Relaxed structures: Pb4SeTe3

In Pb4SeTe3, one Pb atom in 16 (site 3 of 3) was replaced by Na or Sn. All runs used one cell of 32 atoms, in which the atoms and the lattice relaxed.

Pb4SeTe3 (Pmmm), relaxed in r2SCAN0 (VASP):
{"group": "Pmmm", "cell": {"a": 4.521, "b": 6.413, "c": 9.052}, "sites": [["Pb", "1b", 0.5, 0, 0], ["Pb", "1d", 0.5, 0, 0.5], ["Pb", "2r", 0, 0.5, 0.2629], ["Se", "1h", 0.5, 0.5, 0.5], ["Te", "1f", 0.5, 0.5, 0], ["Te", "2q", 0, 0, 0.2506]]}

Na substituting for Pb (site 3 of 3) in Pb4SeTe3 (Pmmm), 1 in 16, relaxed in r2SCAN (our DFT code):
{"group": "Fmmm", "cell": {"a": 12.867, "b": 18.145, "c": 18.161}, "sites": [["Na", "4b", 0, 0, 0.5], ["Pb", "4a", 0, 0, 0], ["Pb", "8c", 0, 0.25, 0.25], ["Pb", "8h", 0, 0.2477, 0.5], ["Pb", "8i", 0, 0, 0.2514], ["Pb", "32p", 0.2483, 0.1242, 0.3694], ["Se", "8d", 0.25, 0, 0.25], ["Se", "8f", 0.25, 0.25, 0.25], ["Te", "8e", 0.25, 0.25, 0], ["Te", "8g", 0.2497, 0, 0.5], ["Te", "16m", 0, 0.1243, 0.3751], ["Te", "16m", 0, 0.1249, 0.125]]}

Na substituting for Pb (site 3 of 3) in Pb4SeTe3 (Pmmm), 1 in 16, relaxed in PBEsol (our DFT code):
{"group": "Fmmm", "cell": {"a": 12.693, "b": 17.905, "c": 17.927}, "sites": [["Na", "4b", 0, 0, 0.5], ["Pb", "4a", 0, 0, 0], ["Pb", "8c", 0, 0.25, 0.25], ["Pb", "8h", 0, 0.248, 0.5], ["Pb", "8i", 0, 0, 0.2513], ["Pb", "32p", 0.2485, 0.1243, 0.3693], ["Se", "8d", 0.25, 0, 0.25], ["Se", "8f", 0.25, 0.25, 0.25], ["Te", "8e", 0.25, 0.25, 0], ["Te", "8g", 0.2496, 0, 0.5], ["Te", "16m", 0, 0.1243, 0.3752], ["Te", "16m", 0, 0.1249, 0.1247]]}

Na substituting for Pb (site 3 of 3) in Pb4SeTe3 (Pmmm), 1 in 16, relaxed in HSE06 (our DFT code):
{"group": "Fmmm", "cell": {"a": 12.806, "b": 18.091, "c": 18.11}, "sites": [["Na", "4b", 0, 0, 0.5], ["Pb", "4a", 0, 0, 0], ["Pb", "8c", 0, 0.25, 0.25], ["Pb", "8h", 0, 0.2477, 0.5], ["Pb", "8i", 0, 0, 0.251], ["Pb", "32p", 0.2486, 0.1238, 0.3694], ["Se", "8d", 0.25, 0, 0.25], ["Se", "8f", 0.25, 0.25, 0.25], ["Te", "8e", 0.25, 0.25, 0], ["Te", "8g", 0.249, 0, 0.5], ["Te", "16m", 0, 0.1245, 0.3751], ["Te", "16m", 0, 0.1256, 0.1245]]}

Sn substituting for Pb (site 3 of 3) in Pb4SeTe3 (Pmmm), 1 in 16, relaxed in r2SCAN (our DFT code):
{"group": "Fmmm", "cell": {"a": 12.904, "b": 18.199, "c": 18.214}, "sites": [["Pb", "4a", 0, 0, 0], ["Pb", "8c", 0, 0.25, 0.25], ["Pb", "8h", 0, 0.2498, 0.5], ["Pb", "8i", 0, 0, 0.2502], ["Pb", "32p", 0.2497, 0.1249, 0.3687], ["Se", "8d", 0.25, 0, 0.25], ["Se", "8f", 0.25, 0.25, 0.25], ["Sn", "4b", 0, 0, 0.5], ["Te", "8e", 0.25, 0.25, 0], ["Te", "8g", 0.2471, 0, 0.5], ["Te", "16m", 0, 0.1235, 0.3762], ["Te", "16m", 0, 0.125, 0.1253]]}

Sn substituting for Pb (site 3 of 3) in Pb4SeTe3 (Pmmm), 1 in 16, relaxed in PBEsol (our DFT code):
{"group": "Fmmm", "cell": {"a": 12.72, "b": 17.945, "c": 17.961}, "sites": [["Pb", "4a", 0, 0, 0], ["Pb", "8c", 0, 0.25, 0.25], ["Pb", "8h", 0, 0.2499, 0], ["Pb", "8i", 0, 0, 0.2501], ["Pb", "32p", 0.2499, 0.125, 0.3685], ["Se", "8d", 0.25, 0, 0.25], ["Se", "8f", 0.25, 0.25, 0.25], ["Sn", "4b", 0, 0, 0.5], ["Te", "8e", 0.25, 0.25, 0], ["Te", "8g", 0.2467, 0, 0.5], ["Te", "16m", 0, 0.1232, 0.3768], ["Te", "16m", 0, 0.125, 0.1251]]}

Sn substituting for Pb (site 3 of 3) in Pb4SeTe3 (Pmmm), 1 in 16, relaxed in r2SCAN0 (VASP):
{"group": "Fmmm", "cell": {"a": 12.803, "b": 18.062, "c": 18.068}, "sites": [["Pb", "4a", 0, 0, 0], ["Pb", "8c", 0, 0.25, 0.25], ["Pb", "8h", 0, 0.2498, 0.5], ["Pb", "8i", 0, 0, 0.2502], ["Pb", "32p", 0.2497, 0.1249, 0.3687], ["Se", "8d", 0.25, 0, 0.25], ["Se", "8f", 0.25, 0.25, 0.25], ["Sn", "4b", 0, 0, 0.5], ["Te", "8e", 0.25, 0.25, 0], ["Te", "8g", 0.2471, 0, 0.5], ["Te", "16m", 0, 0.1235, 0.3763], ["Te", "16m", 0, 0.125, 0.1253]]}

Sn substituting for Pb (site 3 of 3) in Pb4SeTe3 (Pmmm), 1 in 16, relaxed in HSE06 (our DFT code):
{"group": "Fmmm", "cell": {"a": 12.86, "b": 18.138, "c": 18.153}, "sites": [["Pb", "4a", 0, 0, 0], ["Pb", "8c", 0, 0.25, 0.25], ["Pb", "8h", 0, 0.2498, 0.5], ["Pb", "8i", 0, 0, 0.2502], ["Pb", "32p", 0.2498, 0.1249, 0.3688], ["Se", "8d", 0.25, 0, 0.25], ["Se", "8f", 0.25, 0.25, 0.25], ["Sn", "4b", 0, 0, 0.5], ["Te", "8e", 0.25, 0.25, 0], ["Te", "8g", 0.2471, 0, 0.5], ["Te", "16m", 0, 0.1235, 0.3763], ["Te", "16m", 0, 0.125, 0.1253]]}
